Relaxed structures: CaAlB3O7

One point defect at a time was put into CaAlB3O7: Al-on-B antisite (site 2 of 2); Al vacancy; Ca vacancy. The perfect cell has 48 atoms. Its lattice was held, and the atoms relaxed.

CaAlB3O7 (Cmme), relaxed in r2SCAN:
{"group": "Cmme", "cell": {"a": 7.959, "b": 11.718, "c": 4.368}, "sites": [["Al", "4c", 0, 0, 0], ["B", "4b", 0.25, 0, 0.5], ["B", "8m", 0, 0.1367, 0.4578], ["Ca", "4e", 0.25, 0.25, 0], ["O", "4g", 0, 0.25, 0.329], ["O", "8m", 0, 0.1313, 0.7762], ["O", "16o", 0.1465, 0.073, 0.3]]}

CaAlB3O7 (Cmme), relaxed in PBEsol:
{"group": "Cmme", "cell": {"a": 7.944, "b": 11.718, "c": 4.372}, "sites": [["Al", "4c", 0, 0, 0], ["B", "4b", 0.25, 0, 0.5], ["B", "8m", 0, 0.1367, 0.4574], ["Ca", "4e", 0.25, 0.25, 0], ["O", "4g", 0, 0.25, 0.3268], ["O", "8m", 0, 0.132, 0.7768], ["O", "16o", 0.1469, 0.0733, 0.2998]]}

A neutral Al-on-B antisite (site 2 of 2) in CaAlB3O7 (Cmme), 48-atom cell, relaxed in r2SCAN:
48
Lattice="-7.9587 0 0 3.9793 -5.8589 4.3679 3.9793 5.8589 4.3679" pbc="T T T"
O -5.258 0.753 1.184
O -2.7 0.753 1.184
O -1.143 -0.921 1.316
O 1.143 -0.921 1.316
B 0 -1.629 2.019
Al -3.979 1.597 2.007
B -1.951 -0.047 2.144
B 1.951 -0.047 2.144
B -3.979 -1.599 2.369
B 0 1.598 2.351
O -3.979 -2.921 2.94
O 0 2.914 2.931
O -5.138 -0.84 3.045
O -2.82 -0.84 3.045
O -1.169 0.848 3.028
O 1.169 0.848 3.028
O 0 -4.336 3.431
O 0 -1.518 3.404
O -3.979 4.348 3.352
O -3.979 1.59 3.657
Ca -1.996 -2.908 4.326
Ca 1.996 -2.908 4.326
Al 0 5.797 4.328
Al 0 0.034 4.355
Al 3.979 -0.003 4.436
Ca -1.989 2.922 4.42
Ca 1.989 2.922 4.42
Al -3.979 5.85 4.365
O 3.979 -4.329 5.335
O 3.979 -1.558 5.344
O 0 1.565 5.349
O 0 4.293 5.346
O 0 -2.751 5.682
O -1.173 -0.775 5.664
O 1.173 -0.775 5.664
O 2.819 0.857 5.733
O 5.14 0.857 5.733
O 3.979 2.908 5.861
B 0 -1.497 6.317
B 3.979 1.592 6.408
B 1.989 0.019 6.571
B 5.969 0.019 6.571
B 3.979 -1.626 6.735
B 0 1.607 6.746
O 2.805 -0.881 7.422
O 5.154 -0.881 7.422
O -1.164 0.869 7.442
O 1.164 0.869 7.442

A neutral Al-on-B antisite (site 2 of 2) in CaAlB3O7 (Cmme), 48-atom cell, relaxed in PBEsol:
48
Lattice="-7.944 0 0 3.972 -5.8588 4.3724 3.972 5.8588 4.3724" pbc="T T T"
O -5.256 0.756 1.178
O -2.688 0.756 1.178
O -1.144 -0.927 1.315
O 1.144 -0.927 1.315
B 0 -1.631 2.02
Al -3.972 1.597 2.015
B -1.946 -0.046 2.145
B 1.946 -0.046 2.145
B -3.972 -1.598 2.372
B 0 1.599 2.354
O 0 2.915 2.943
O -3.972 -2.92 2.952
O -5.131 -0.84 3.048
O -2.813 -0.84 3.048
O -1.17 0.853 3.03
O 1.17 0.853 3.03
O 0 -4.327 3.437
O 0 -1.525 3.41
O -3.972 4.338 3.356
O -3.972 1.603 3.674
Ca -1.992 -2.913 4.332
Ca 1.992 -2.913 4.332
Al 0 5.799 4.333
Al 0 0.034 4.359
Al 3.972 -0.004 4.441
Ca -1.983 2.924 4.429
Ca 1.983 2.924 4.429
Al -3.972 5.848 4.37
O 3.972 -4.321 5.337
O 3.972 -1.567 5.347
O 0 4.285 5.349
O 0 1.573 5.353
O 0 -2.752 5.673
O -1.173 -0.778 5.668
O 1.173 -0.778 5.668
O 2.81 0.86 5.738
O 5.134 0.86 5.738
O 3.972 2.908 5.859
B 0 -1.497 6.321
B 3.972 1.592 6.413
B 1.986 0.018 6.579
B 5.958 0.018 6.579
B 3.972 -1.625 6.744
B 0 1.608 6.754
O 2.797 -0.885 7.43
O 5.147 -0.885 7.43
O -1.164 0.873 7.451
O 1.164 0.873 7.451

A neutral Al vacancy in CaAlB3O7 (Cmme), 48-atom cell, spin-polarized, relaxed in r2SCAN:
{"group": "C2/m", "cell": {"a": 14.616, "b": 7.959, "c": 8.736, "beta": 126.7}, "sites": [["Al", "2a", 0, 0, 0], ["Al", "2c", 0, 0, 0.5], ["Al", "2d", 0, 0.5, 0.5], ["B", "4i", 0.1343, 0.5, 0.9057], ["B", "4i", 0.135, 0, 0.3617], ["B", "4i", 0.1362, 0, 0.8631], ["B", "4i", 0.1377, 0.5, 0.4194], ["B", "8j", 0.001, 0.2519, 0.7516], ["Ca", "8j", 0.2447, 0.248, 0.2368], ["O", "4i", 0.1305, 0, 0.0171], ["O", "4i", 0.1321, 0.5, 0.741], ["O", "4i", 0.1332, 0, 0.5194], ["O", "4i", 0.1514, 0.5, 0.272], ["O", "4i", 0.248, 0, 0.4062], ["O", "4i", 0.2493, 0, 0.9141], ["O", "8j", 0.0714, 0.1451, 0.719], ["O", "8j", 0.072, 0.1471, 0.2214], ["O", "8j", 0.0736, 0.3543, 0.4235], ["O", "8j", 0.0785, 0.3506, 0.919]]}

A neutral Al vacancy in CaAlB3O7 (Cmme), 48-atom cell, spin-polarized, relaxed in PBEsol:
{"group": "C2/m", "cell": {"a": 14.621, "b": 7.944, "c": 8.745, "beta": 126.73}, "sites": [["Al", "2a", 0, 0, 0], ["Al", "2c", 0, 0, 0.5], ["Al", "2d", 0, 0.5, 0.5], ["B", "4i", 0.1345, 0.5, 0.9061], ["B", "4i", 0.1353, 0, 0.3601], ["B", "4i", 0.136, 0, 0.8627], ["B", "4i", 0.1389, 0.5, 0.4191], ["B", "8j", 0.0008, 0.2523, 0.7515], ["Ca", "8j", 0.2428, 0.25, 0.2359], ["O", "4i", 0.1309, 0, 0.0177], ["O", "4i", 0.1327, 0.5, 0.7415], ["O", "4i", 0.1342, 0, 0.5196], ["O", "4i", 0.155, 0.5, 0.2756], ["O", "4i", 0.2474, 0, 0.4021], ["O", "4i", 0.2491, 0, 0.9129], ["O", "8j", 0.0712, 0.1452, 0.7185], ["O", "8j", 0.0722, 0.1475, 0.2209], ["O", "8j", 0.0742, 0.3539, 0.4236], ["O", "8j", 0.079, 0.3501, 0.9199]]}

A neutral Ca vacancy in CaAlB3O7 (Cmme), 48-atom cell, spin-polarized, relaxed in r2SCAN:
{"group": "C2/m", "cell": {"a": 11.817, "b": 11.718, "c": 7.959, "beta": 132.34}, "sites": [["Al", "8j", 0.0028, 0.2506, 0.7531], ["B", "8j", 0.227, 0.1132, 0.4705], ["B", "8j", 0.2287, 0.3887, 0.977], ["B", "8j", 0.2465, 0.2548, 0.2457], ["Ca", "2a", 0, 0, 0], ["Ca", "2c", 0, 0, 0.5], ["Ca", "2d", 0, 0.5, 0.5], ["O", "4i", 0.1649, 0, 0.4017], ["O", "4i", 0.1683, 0.5, 0.8961], ["O", "8j", 0.1112, 0.1182, 0.8593], ["O", "8j", 0.1145, 0.3782, 0.3887], ["O", "8j", 0.145, 0.1818, 0.2471], ["O", "8j", 0.1495, 0.3247, 0.0405], ["O", "8j", 0.152, 0.3187, 0.753], ["O", "8j", 0.155, 0.1721, 0.5498]]}

A neutral Ca vacancy in CaAlB3O7 (Cmme), 48-atom cell, spin-polarized, relaxed in PBEsol:
{"group": "C2/m", "cell": {"a": 11.814, "b": 11.718, "c": 7.944, "beta": 132.25}, "sites": [["Al", "8j", 0.0019, 0.2508, 0.7516], ["B", "8j", 0.2276, 0.1131, 0.47], ["B", "8j", 0.2289, 0.3883, 0.9765], ["B", "8j", 0.2462, 0.2552, 0.2456], ["Ca", "2a", 0, 0, 0], ["Ca", "2c", 0, 0, 0.5], ["Ca", "2d", 0, 0.5, 0.5], ["O", "4i", 0.1642, 0, 0.3996], ["O", "4i", 0.1681, 0.5, 0.8945], ["O", "8j", 0.1105, 0.1177, 0.8582], ["O", "8j", 0.1139, 0.3788, 0.3894], ["O", "8j", 0.1446, 0.1818, 0.2461], ["O", "8j", 0.1493, 0.3252, 0.0403], ["O", "8j", 0.1527, 0.3188, 0.7536], ["O", "8j", 0.1553, 0.1714, 0.5504]]}
